Crystal record: Ir2In5 (C2/c)

The starting structure is a calculated one from the Alexandria database (agm005531700).

We optimised the atoms and lattice with plane-wave r2SCAN in our DFT code, keeping the symmetry. We then ran the hybrid HSE06 (our DFT code) on the result. For comparison we relaxed it with PBEsol (our DFT code) and the machine-learned potential PET-OMAD-S.

Computing times, on virtual CPUs of a shared AMD EPYC server
Method | k-points | One run
r2SCAN (our DFT code) | 7×7×4 | 84 s on 2 CPUs
r2SCAN (VASP) | 7×7×4 | not given
PBEsol (our DFT code) | 7×7×4 | 1.7 min on 1 CPU
r2SCAN+SOC (our DFT code) | 7×7×4 | 1.7 min on 8 CPUs
HSE06 (our DFT code) | 7×7×4 | 65 s on 16 CPUs
PET-OMAD-S | n/a | under 1 s on 1 CPU
One run is the wall time to compute the 14-atom cell from scratch, at fixed geometry with those k-points, plus any analysis of its bands, orbitals and charges, which differs between methods.

HSE06 tends to make a metal's bands too wide and its moments too large, so a GGA is often nearer to measurement. The density of states is a broadened average over interpolated bands, and can be 20% or more from the value at the Fermi level itself.

data_Ir2In5
_symmetry_space_group_name_H-M 'C2/c'
_symmetry_Int_Tables_number 15
_cell_length_a 14.287
_cell_length_b 5.272
_cell_length_c 7.875
_cell_angle_alpha 90
_cell_angle_beta 102.84
_cell_angle_gamma 90
loop_
_atom_site_label
_atom_site_fract_x
_atom_site_fract_y
_atom_site_fract_z
In1 0 0.1471 0.75
In2 0.0822 0.3453 0.4269
In3 0.2745 0.4179 0.1615
Ir1 0.1085 0.162 0.0744

At 0 K, PBEsol finds no imaginary vibration at the zone centre, though PET-OMAD-S finds it unstable, with imaginary vibration at the zone centre (down to 32i cm⁻¹).

Property | Method and value
Formation energy (eV/atom) | r2SCAN gives −0.259, PBEsol gives −0.165, PET-OMAD-S gives −0.149
Volume per atom (Å³) | r2SCAN gives 20.66, PBEsol gives 20.25, PET-OMAD-S gives 20.30
Bulk modulus (GPa) | PBEsol gives 107
Density of states within 0.4 eV of E_F (states/eV per atom) | r2SCAN gives 0.26, HSE06 gives 0.22, PBEsol gives 0.30
Shear modulus (GPa) | PBEsol gives 33
Debye temperature from elasticity (K) | PBEsol gives 211
Highest phonon at Γ (cm⁻¹) | PBEsol gives 224, PET-OMAD-S gives 222

It has no band gap in r2SCAN, and the states at the Fermi level are mainly In p and Ir d. It has none in HSE06 either.